Hf3V6W4As (P63/mmc)

The starting structure is that of Hf9W4P (P63/mmc), with the Hf on one of its sites replaced by V, and P replaced by As.

Method
VASP relaxed the atoms and the lattice in PBE, with PBE PAW potentials (V_pv, As, Hf_pv, W_sv), a 520 eV cutoff, Gaussian smearing of 0.1 eV and 4×4×4 k-points along the computed cell's own vectors. The spins are collinear and spin–orbit coupling is left out, so no moment has an orbital part. An atom's moment is the part within a sphere round it, so the atoms' moments needn't add up to the cell's.

Computing times, on virtual CPUs of a shared Intel Xeon server
Method | k-points | Work | Runs | Total CPU time
PBE (VASP) | 4×4×4 | 1 cell of 28 atoms, relaxed | 4 | 11 h
A total includes any relaxation, mostly from another method's geometry, and further runs for band edges, spin states, other properties or references, whose cells and meshes can differ.

The PBE formation energy is against the pure elements, each relaxed by the same method, and has no fitted corrections. In a test on known compounds, such values lay typically 0.05 eV per atom from measured enthalpies, and over 0.18 in one case of ten.

Structure
The crystal is hexagonal (P63/mmc). Its 28-atom cell in extended XYZ format, in Å:
28
Lattice="8.3774 0 0 -4.1887 7.255 0 0 0 7.9777" pbc="T T T"
V -1.786 5.868 3.578
V 0 2.775 3.578
V 1.786 5.868 3.578
V 5.974 1.387 4.4
V 4.189 4.48 4.4
V 2.403 1.387 4.4
V 5.974 1.387 7.567
V 4.189 4.48 7.567
V 2.403 1.387 7.567
V -1.786 5.868 0.411
V 0 2.775 0.411
V 1.786 5.868 0.411
As 0 4.837 1.994
As 4.189 2.418 5.983
Hf 2.459 3.417 1.994
Hf 4.189 0.421 1.994
Hf 5.919 3.417 1.994
Hf 1.73 3.838 5.983
Hf 0 6.834 5.983
Hf -1.73 3.838 5.983
W 6.939 0.83 1.994
W 4.189 5.594 1.994
W 1.438 0.83 1.994
W -2.751 6.425 5.983
W 0 1.661 5.983
W 2.751 6.425 5.983
W 0 0 3.989
W 0 0 0

Spin moments in μB, in the same order of atoms:
PBE: 0.00 0.00 0.00 0.00 0.00 0.00 0.00 0.00 0.00 0.00 0.00 0.00 0.00 0.00 0.00 0.00 0.00 0.00 0.00 0.00 0.00 0.00 0.00 0.00 0.00 0.00 0.00 0.00

Results
Property | Method and value
Net spin moment of the 28-atom cell | PBE gives 0.00 μB
Formation energy | PBE gives 0.042 eV/atom
Volume | PBE gives 17.32 Å³ per atom

In PBE the state given has no atom with a moment of 0.1 μB or more, and no gap or one of under 0.1 eV. Its spins started with sizes of 2.5 μB on V. The crystal was first relaxed from a start with parallel spins, and two other patterns of signs were then tried at that geometry. Both ended with much the same moments as the first. An order that wasn't tried may lie lower. The relaxation kept the symmetry of the atoms and their starting spins. Any distortions of under 0.02 Å were then averaged out.

As the formation energy is positive, the crystal is unstable against its elements in this method.